Computed properties of Zr2CoCu (Pm)

The starting structure is that of CuZr (P2_1/m), with 1/2 of the Cu replaced by Co in one ordered arrangement.

How was it computed?
VASP relaxed the cell in PBEsol, with PBE PAW potentials (Co, Cu, Zr_sv), a 500 eV cutoff, Gaussian smearing of 0.1 eV. A copy was also relaxed with the machine-learned potential SevenNet-l3i5.

Computing times, on virtual CPUs of a shared server
Method | k-points | One run
PBEsol (VASP) | 12×10×8 | 3.3 min on 2 CPUs
r2SCAN (VASP) | 12×10×8 | 4.9 min on 8 CPUs
SevenNet-l3i5 | n/a | under 1 s on 1 CPU
One run is the wall time to compute the 4-atom cell from scratch, at fixed geometry with those k-points, plus any analysis of its bands, orbitals and charges, which differs between methods.

The relaxed crystal lies within 0.1 Å of the higher symmetry Amm2. In a test of crystals so near a higher symmetry, about one in twenty had stopped over 1 meV per atom short of its minimum. The properties listed below are for a state with no moment on Co. The density of states is a broadened average over interpolated bands, and can be 20% or more from the value at the Fermi level itself. The k-mesh alone can make changes of about 3% in the density of states, so its trend here is hardly resolved.

What does the calculation predict?
Method | Formation energy (eV/atom) | Volume per atom (Å³) | Bulk modulus (GPa) | Density of states at E_F (states/eV per atom)
PBEsol | −0.253 | 16.41 | n/a | 0.91
SevenNet-l3i5 | −0.237 | 17.06 | 115 | n/a

It has no band gap in PBEsol, and the states at the Fermi level are mainly Zr d and Co d. Local-orbital PBEsol in the program SIESTA disagrees on the bulk modulus, giving 148 GPa.

What has been measured?
A sample of this composition has been made, with a cell that fits P21/m (Firstov et al., 2002).

What is known of its stability?
At 0 K, local-orbital PBEsol in the program SIESTA finds no imaginary vibration at the zone centre, though SevenNet-l3i5 finds it unstable, with imaginary vibration in a supercell of 64 atoms (down to 43i cm⁻¹).

Where are the atoms?
data_Zr2CoCu
_symmetry_space_group_name_H-M 'Pm'
_symmetry_Int_Tables_number 6
_cell_length_a 3.288
_cell_length_b 4.047
_cell_length_c 5.187
_cell_angle_alpha 90
_cell_angle_beta 107.97
_cell_angle_gamma 90
loop_
_atom_site_label
_atom_site_fract_x
_atom_site_fract_y
_atom_site_fract_z
Co1 0.9196 0 0.3368
Cu1 0.0785 0.5 0.6599
Zr1 0.3631 0.5 0.2213
Zr2 0.6387 0 0.7819